Relaxed structures: Pb4Sn2Se5Te

In Pb4Sn2Se5Te, one Pb atom in 12 (site 1 of 4) was replaced by Na, In or Sb. All runs used one cell of 36 atoms, in which the atoms and the lattice relaxed.

Pb4Sn2Se5Te (P3m1), relaxed in r2SCAN:
{"group": "P3m1", "cell": {"a": 4.369, "c": 21.65}, "sites": [["Pb", "1a", 0, 0, 0.5057], ["Pb", "1a", 0, 0, 0.9953], ["Pb", "1b", "1/3", "2/3", 0.8296], ["Pb", "1c", "2/3", "1/3", 0.1822], ["Se", "1a", 0, 0, 0.2572], ["Se", "1a", 0, 0, 0.7381], ["Se", "1b", "1/3", "2/3", 0.581], ["Se", "1c", "2/3", "1/3", 0.4139], ["Se", "1c", "2/3", "1/3", 0.9048], ["Sn", "1b", "1/3", "2/3", 0.3432], ["Sn", "1c", "2/3", "1/3", 0.6672], ["Te", "1b", "1/3", "2/3", 0.0818]]}

Na substituting for Pb (site 1 of 4) in Pb4Sn2Se5Te (P3m1), 1 in 12, relaxed in r2SCAN:
{"group": "P31m", "cell": {"a": 7.532, "c": 21.437}, "sites": [["Na", "1a", 0, 0, 0.9869], ["Pb", "1a", 0, 0, 0.5013], ["Pb", "2b", "1/3", "2/3", 0.5012], ["Pb", "2b", "1/3", "2/3", 0.9911], ["Pb", "3c", 0, 0.3337, 0.8284], ["Pb", "3c", 0, 0.662, 0.1742], ["Se", "1a", 0, 0, 0.2639], ["Se", "1a", 0, 0, 0.7407], ["Se", "2b", "1/3", "2/3", 0.2623], ["Se", "2b", "1/3", "2/3", 0.7426], ["Se", "3c", 0, 0.3339, 0.5857], ["Se", "3c", 0, 0.6653, 0.9095], ["Se", "3c", 0, 0.6681, 0.4189], ["Sn", "3c", 0, 0.33, 0.3381], ["Sn", "3c", 0, 0.668, 0.6646], ["Te", "3c", 0, 0.3302, 0.0849]]}

Na substituting for Pb (site 1 of 4) in Pb4Sn2Se5Te (P3m1), 1 in 12, relaxed in PBEsol:
{"group": "P31m", "cell": {"a": 7.457, "c": 21.128}, "sites": [["Na", "1a", 0, 0, 0.9872], ["Pb", "1a", 0, 0, 0.5015], ["Pb", "2b", "1/3", "2/3", 0.5016], ["Pb", "2b", "1/3", "2/3", 0.992], ["Pb", "3c", 0, 0.3325, 0.8285], ["Pb", "3c", 0, 0.6627, 0.1756], ["Se", "1a", 0, 0, 0.2629], ["Se", "1a", 0, 0, 0.7401], ["Se", "2b", "1/3", "2/3", 0.2621], ["Se", "2b", "1/3", "2/3", 0.7418], ["Se", "3c", 0, 0.3334, 0.5855], ["Se", "3c", 0, 0.6651, 0.9092], ["Se", "3c", 0, 0.6675, 0.4178], ["Sn", "3c", 0, 0.3307, 0.3388], ["Sn", "3c", 0, 0.6668, 0.6646], ["Te", "3c", 0, 0.3301, 0.0845]]}

In substituting for Pb (site 1 of 4) in Pb4Sn2Se5Te (P3m1), 1 in 12, spin-polarized, relaxed in r2SCAN:
{"group": "P31m", "cell": {"a": 7.551, "c": 21.419}, "sites": [["In", "1a", 0, 0, 0.9889], ["Pb", "1a", 0, 0, 0.5007], ["Pb", "2b", "1/3", "2/3", 0.5008], ["Pb", "2b", "1/3", "2/3", 0.991], ["Pb", "3c", 0, 0.3351, 0.8263], ["Pb", "3c", 0, 0.6621, 0.1757], ["Se", "1a", 0, 0, 0.2603], ["Se", "1a", 0, 0, 0.7451], ["Se", "2b", "1/3", "2/3", 0.2618], ["Se", "2b", "1/3", "2/3", 0.7434], ["Se", "3c", 0, 0.334, 0.5864], ["Se", "3c", 0, 0.6663, 0.4186], ["Se", "3c", 0, 0.6768, 0.9117], ["Sn", "3c", 0, 0.3312, 0.3381], ["Sn", "3c", 0, 0.6668, 0.6638], ["Te", "3c", 0, 0.3261, 0.0831]]}

In substituting for Pb (site 1 of 4) in Pb4Sn2Se5Te (P3m1), 1 in 12, spin-polarized, relaxed in PBEsol:
{"group": "P31m", "cell": {"a": 7.475, "c": 21.035}, "sites": [["In", "1a", 0, 0, 0.011], ["Pb", "1a", 0, 0, 0.499], ["Pb", "2b", "1/3", "2/3", 0.0094], ["Pb", "2b", "1/3", "2/3", 0.499], ["Pb", "3c", 0, 0.338, 0.8237], ["Pb", "3c", 0, 0.6633, 0.1739], ["Se", "1a", 0, 0, 0.2549], ["Se", "1a", 0, 0, 0.7402], ["Se", "2b", "1/3", "2/3", 0.2569], ["Se", "2b", "1/3", "2/3", 0.738], ["Se", "3c", 0, 0.3204, 0.0881], ["Se", "3c", 0, 0.3346, 0.5817], ["Se", "3c", 0, 0.6664, 0.4134], ["Sn", "3c", 0, 0.3321, 0.3361], ["Sn", "3c", 0, 0.6686, 0.6616], ["Te", "3c", 0, 0.6762, 0.9177]]}

Sb substituting for Pb (site 1 of 4) in Pb4Sn2Se5Te (P3m1), 1 in 12, relaxed in r2SCAN:
{"group": "P31m", "cell": {"a": 7.516, "c": 21.875}, "sites": [["Pb", "1a", 0, 0, 0.4936], ["Pb", "2b", "1/3", "2/3", 0.0121], ["Pb", "2b", "1/3", "2/3", 0.4932], ["Pb", "3c", 0, 0.3339, 0.817], ["Pb", "3c", 0, 0.6653, 0.1716], ["Sb", "1a", 0, 0, 0.9973], ["Se", "1a", 0, 0, 0.2605], ["Se", "1a", 0, 0, 0.7444], ["Se", "2b", "1/3", "2/3", 0.2604], ["Se", "2b", "1/3", "2/3", 0.7424], ["Se", "3c", 0, 0.3292, 0.0938], ["Se", "3c", 0, 0.334, 0.5853], ["Se", "3c", 0, 0.6674, 0.4173], ["Sn", "3c", 0, 0.3328, 0.3328], ["Sn", "3c", 0, 0.6656, 0.6558], ["Te", "3c", 0, 0.6767, 0.9224]]}

Sb substituting for Pb (site 1 of 4) in Pb4Sn2Se5Te (P3m1), 1 in 12, relaxed in PBEsol:
{"group": "P31m", "cell": {"a": 7.433, "c": 21.351}, "sites": [["Pb", "1a", 0, 0, 0.5023], ["Pb", "2b", "1/3", "2/3", 0.5025], ["Pb", "2b", "1/3", "2/3", 0.9904], ["Pb", "3c", 0, 0.3351, 0.8259], ["Pb", "3c", 0, 0.6652, 0.1791], ["Sb", "1a", 0, 0, 0.9925], ["Se", "1a", 0, 0, 0.2587], ["Se", "1a", 0, 0, 0.7442], ["Se", "2b", "1/3", "2/3", 0.2603], ["Se", "2b", "1/3", "2/3", 0.7421], ["Se", "3c", 0, 0.3333, 0.5854], ["Se", "3c", 0, 0.6669, 0.417], ["Se", "3c", 0, 0.6812, 0.9112], ["Sn", "3c", 0, 0.3336, 0.3405], ["Sn", "3c", 0, 0.6661, 0.6641], ["Te", "3c", 0, 0.323, 0.0808]]}
